Relaxed structures: Al3P2As

In Al3P2As, every Al atom was replaced by Ga or In. Each began in the structure of Al3P2As, and the atoms and the lattice relaxed within its symmetry.

Ga3P2As (P3m1), held on the lattice of Al3P2As, relaxed in LDA:
{"group": "P3m1", "cell": {"a": 3.888, "c": 9.522}, "sites": [["As", "1b", "1/3", "2/3", 0.417], ["Ga", "1a", 0, 0, 0.0001], ["Ga", "1b", "1/3", "2/3", 0.6731], ["Ga", "1c", "2/3", "1/3", 0.3267], ["P", "1a", 0, 0, 0.7529], ["P", "1c", "2/3", "1/3", 0.0802]]}
